Computed properties of LaRu2SiAs (I4mm)

The starting structure is a calculated one from the Open Quantum Materials Database.

The geometry is from r2SCAN (our DFT code, 500 eV cutoff) under symmetry constraints. Single-point runs followed with the hybrid HSE06 (our DFT code). Values from PBEsol (our DFT code) and the machine-learned potential PET-OMAD-S follow a separate relaxation.

Computing times, on virtual CPUs of a shared AMD EPYC server
Method | k-points | One run
r2SCAN (our DFT code) | 9×9×9 | 52 s on 1 CPU
r2SCAN (VASP) | 9×9×9 | not given
PBEsol (our DFT code) | 9×9×9 | 41 s on 1 CPU
OFR2 (VASP) | 9×9×9 | not given
r2SCAN+SOC (our DFT code) | 9×9×9 | 2.3 min on 1 CPU
HSE06 (our DFT code) | 9×9×9 | 52 s on 8 CPUs
PET-OMAD-S | n/a | under 1 s on 1 CPU
PBEsol+DMFT (w2dynamics) | 8×8×8 | not given
One run is the wall time to compute the 5-atom cell from scratch, at fixed geometry with those k-points, plus any analysis of its bands, orbitals and charges, which differs between methods. DMFT's k-points and times are for primitive cells, which can have fewer atoms, and one run covers its bands and all the iterations of its loop.

HSE06 tends to make a metal's bands too wide and its moments too large, so a GGA is often nearer to measurement. The density of states is a broadened average over interpolated bands, and can be 20% or more from the value at the Fermi level itself.

The crystal is tetragonal (I4mm). Its primitive cell in JSON:
{"lattice_angstrom": [[0.0, -4.2207, 0.0], [-4.2207, 0.0, 0.0], [2.1104, -2.1104, -5.1089]], "species": ["Si", "As", "Ru", "Ru", "La"], "fractional": [[0.6426, 0.3574, 0.7148], [0.3684, 0.6316, 0.2631], [0.7475, 0.7525, 0.505], [0.2475, 0.2525, 0.505], [0.9996, 0.0004, 0.0008]]}

Property | r2SCAN | HSE06 | PBEsol | PET-OMAD-S
Formation energy (eV/atom) | −0.946 | n/a | −0.878 | −0.852
Volume per atom (Å³) | 18.20 | n/a | 17.69 | 17.78
Bulk modulus (GPa) | n/a | n/a | 140 | 130
Density of states at E_F (states/eV per atom) | 0.42 | 0.34 | 0.45 | n/a
Shear modulus (GPa) | n/a | n/a | 85 | 72
Debye temperature from elasticity (K) | n/a | n/a | 405 | 373
Highest phonon at Γ (cm⁻¹) | n/a | n/a | 378 | 373

It has no band gap in r2SCAN. It has none in HSE06 either. Dynamical mean-field theory (PBEsol+DMFT in w2dynamics; U = 4.7 eV and J = 0.62 eV on Ru d; a static U of 2 eV on As p; no 4f states) describes the paramagnet at 600 K. Such results depend on U and J, and some true Mott insulators stay metals. The paramagnet is a Fermi liquid. It has a mass enhancement of 1.1 and no large unscreened d moment.

At 0 K, PBEsol finds no imaginary vibration at the zone centre.